Relaxed structures: AlMn

Biaxial strain was applied to AlMn in the (001) plane. Positive strain is tensile. The atoms and the rest of the lattice relaxed, so that the only stress is the imposed one.

AlMn (P4/mmm), -1.2% biaxial strain in the (001) plane, spin-polarized, not the ground state, relaxed in PBEsol (VASP):
{"group": "P4/mmm", "cell": {"a": 2.757, "c": 3.246}, "sites": [["Al", "1d", 0.5, 0.5, 0.5], ["Mn", "1a", 0, 0, 0]]}

AlMn (P4/mmm), +1.2% biaxial strain in the (001) plane, spin-polarized, not the ground state, relaxed in PBEsol (VASP):
{"group": "P4/mmm", "cell": {"a": 2.824, "c": 3.145}, "sites": [["Al", "1d", 0.5, 0.5, 0.5], ["Mn", "1a", 0, 0, 0]]}

AlMn (P4/mmm), +2.4% biaxial strain in the (001) plane, spin-polarized, not the ground state, relaxed in PBEsol (VASP):
{"group": "P4/mmm", "cell": {"a": 2.857, "c": 3.098}, "sites": [["Al", "1d", 0.5, 0.5, 0.5], ["Mn", "1a", 0, 0, 0]]}

AlMn (P4/mmm), +2.4% biaxial strain in the (001) plane, other dimensions held, spin-polarized, not the ground state, relaxed in PBEsol (VASP):
{"group": "P4/mmm", "cell": {"a": 2.857, "c": 3.193}, "sites": [["Al", "1d", 0.5, 0.5, 0.5], ["Mn", "1a", 0, 0, 0]]}
